Relaxed structures: Si4CGe3

In Si4CGe3, every Si atom was replaced by Sn or Pb. Each began in the structure of Si4CGe3, and the atoms and the lattice relaxed within its symmetry.

Si4CGe3 (P3m1), relaxed in LDA (GPAW):
{"group": "P3m1", "cell": {"a": 3.675, "c": 12.326}, "sites": [["C", "1b", "1/3", "2/3", 0.7147], ["Ge", "1b", "1/3", "2/3", 0.2148], ["Ge", "1c", "2/3", "1/3", 0.2959], ["Ge", "1c", "2/3", "1/3", 0.9489], ["Si", "1b", "1/3", "2/3", 0.0228], ["Si", "1b", "1/3", "2/3", 0.5593], ["Si", "1c", "2/3", "1/3", 0.488], ["Si", "1c", "2/3", "1/3", 0.7555]]}

Si4CGe3 (P3m1), relaxed in r2SCAN+rVV10 (VASP):
{"group": "P3m1", "cell": {"a": 3.706, "c": 12.393}, "sites": [["C", "1b", "1/3", "2/3", 0.7138], ["Ge", "1b", "1/3", "2/3", 0.2152], ["Ge", "1c", "2/3", "1/3", 0.2953], ["Ge", "1c", "2/3", "1/3", 0.9503], ["Si", "1b", "1/3", "2/3", 0.0231], ["Si", "1b", "1/3", "2/3", 0.5581], ["Si", "1c", "2/3", "1/3", 0.4874], ["Si", "1c", "2/3", "1/3", 0.7568]]}

Si4CGe3 (P3m1), relaxed in HISS (our DFT code):
{"group": "P3m1", "cell": {"a": 3.689, "c": 12.325}, "sites": [["C", "1b", "1/3", "2/3", 0.7135], ["Ge", "1b", "1/3", "2/3", 0.216], ["Ge", "1c", "2/3", "1/3", 0.2937], ["Ge", "1c", "2/3", "1/3", 0.9514], ["Si", "1b", "1/3", "2/3", 0.0234], ["Si", "1b", "1/3", "2/3", 0.5576], ["Si", "1c", "2/3", "1/3", 0.4863], ["Si", "1c", "2/3", "1/3", 0.7581]]}

Pb4CGe3 (P3m1), unstable to distortion according to a learned potential, relaxed in LDA (GPAW):
{"group": "P3m1", "cell": {"a": 3.726, "c": 17.071}, "sites": [["C", "1b", "1/3", "2/3", 0.7363], ["Ge", "1b", "1/3", "2/3", 0.2045], ["Ge", "1c", "2/3", "1/3", 0.2638], ["Ge", "1c", "2/3", "1/3", 0.9456], ["Pb", "1b", "1/3", "2/3", 0.0441], ["Pb", "1b", "1/3", "2/3", 0.6008], ["Pb", "1c", "2/3", "1/3", 0.4267], ["Pb", "1c", "2/3", "1/3", 0.7782]]}

Pb4CGe3 (P3m1), unstable to distortion according to a learned potential, relaxed in r2SCAN+rVV10 (VASP):
{"group": "P3m1", "cell": {"a": 3.822, "c": 17.22}, "sites": [["C", "1b", "1/3", "2/3", 0.7391], ["Ge", "1b", "1/3", "2/3", 0.2048], ["Ge", "1c", "2/3", "1/3", 0.2574], ["Ge", "1c", "2/3", "1/3", 0.949], ["Pb", "1b", "1/3", "2/3", 0.0436], ["Pb", "1b", "1/3", "2/3", 0.6028], ["Pb", "1c", "2/3", "1/3", 0.421], ["Pb", "1c", "2/3", "1/3", 0.7822]]}

Pb4CGe3 (P3m1), unstable to distortion according to a learned potential, relaxed in HISS (our DFT code):
{"group": "P3m1", "cell": {"a": 3.811, "c": 17.285}, "sites": [["C", "1b", "1/3", "2/3", 0.7486], ["Ge", "1b", "1/3", "2/3", 0.1978], ["Ge", "1c", "2/3", "1/3", 0.2491], ["Ge", "1c", "2/3", "1/3", 0.9516], ["Pb", "1b", "1/3", "2/3", 0.0402], ["Pb", "1b", "1/3", "2/3", 0.6144], ["Pb", "1c", "2/3", "1/3", 0.4101], ["Pb", "1c", "2/3", "1/3", 0.7883]]}
